Relaxed structures: Bi2OS2

In Bi2OS2, a fraction x of the Bi atoms was replaced by Sc. Every composition used one cell of 20 atoms with 8 of these sites, and the atoms and the lattice relaxed.

ScBi7O4S8 (I4mm), relaxed in rev-vdW-DF2 (VASP):
{"group": "I4mm", "cell": {"a": 5.558, "c": 27.929}, "sites": [["Bi", "2a", 0, 0, 0.0673], ["Bi", "2a", 0, 0, 0.2976], ["Bi", "2a", 0, 0, 0.5659], ["Bi", "4b", 0, 0.5, 0.2061], ["Bi", "4b", 0, 0.5, 0.4324], ["O", "8c", 0.2427, 0.2427, 0.752], ["S", "2a", 0, 0, 0.1581], ["S", "2a", 0, 0, 0.4476], ["S", "2a", 0, 0, 0.6566], ["S", "2a", 0, 0, 0.9495], ["S", "4b", 0, 0.5, 0.0519], ["S", "4b", 0, 0.5, 0.3419], ["Sc", "2a", 0, 0, 0.7849]]}

Sc5Bi3O4S8 (Imm2), relaxed in rev-vdW-DF2 (VASP):
{"group": "Imm2", "cell": {"a": 5.292, "b": 5.348, "c": 26.829}, "sites": [["Bi", "2a", 0, 0, 0.2966], ["Bi", "2b", 0, 0.5, 0.4332], ["Bi", "2b", 0, 0.5, 0.6969], ["O", "8e", 0.2492, 0.2403, 0.7481], ["S", "2a", 0, 0, 0.1501], ["S", "2a", 0, 0, 0.4594], ["S", "2a", 0, 0, 0.6497], ["S", "2a", 0, 0, 0.96], ["S", "2b", 0, 0.5, 0.0476], ["S", "2b", 0, 0.5, 0.3405], ["S", "2b", 0, 0.5, 0.5533], ["S", "2b", 0, 0.5, 0.8567], ["Sc", "2a", 0, 0, 0.0618], ["Sc", "2a", 0, 0, 0.5616], ["Sc", "2a", 0, 0, 0.7839], ["Sc", "2b", 0, 0.5, 0.2113], ["Sc", "2b", 0, 0.5, 0.9451]]}

Sc7BiO4S8 (I4mm), relaxed in rev-vdW-DF2 (VASP):
{"group": "I4mm", "cell": {"a": 5.191, "c": 26.199}, "sites": [["Bi", "2a", 0, 0, 0.7005], ["O", "8c", 0.2459, 0.2459, 0.2526], ["S", "2a", 0, 0, 0.0448], ["S", "2a", 0, 0, 0.3495], ["S", "2a", 0, 0, 0.545], ["S", "2a", 0, 0, 0.8491], ["S", "4b", 0, 0.5, 0.1492], ["S", "4b", 0, 0.5, 0.4543], ["Sc", "2a", 0, 0, 0.214], ["Sc", "2a", 0, 0, 0.439], ["Sc", "2a", 0, 0, 0.9386], ["Sc", "4b", 0, 0.5, 0.0593], ["Sc", "4b", 0, 0.5, 0.2916]]}

Sc2OS2 (P4/nmm), relaxed in r2SCAN+D3(BJ) (VASP):
{"group": "P4/nmm", "origin": 2, "cell": {"a": 3.621, "c": 13.024}, "sites": [["O", "2a", 0.25, 0.75, 0], ["S", "2c", 0.25, 0.25, 0.4093], ["S", "2c", 0.25, 0.25, 0.8042], ["Sc", "2c", 0.25, 0.25, 0.0793], ["Sc", "2c", 0.25, 0.25, 0.6245]]}

Sc2OS2 (P4/nmm), relaxed in rev-vdW-DF2 (VASP):
{"group": "P4/nmm", "origin": 2, "cell": {"a": 3.619, "c": 13.061}, "sites": [["O", "2a", 0.25, 0.75, 0], ["S", "2c", 0.25, 0.25, 0.4097], ["S", "2c", 0.25, 0.25, 0.804], ["Sc", "2c", 0.25, 0.25, 0.0795], ["Sc", "2c", 0.25, 0.25, 0.6242]]}
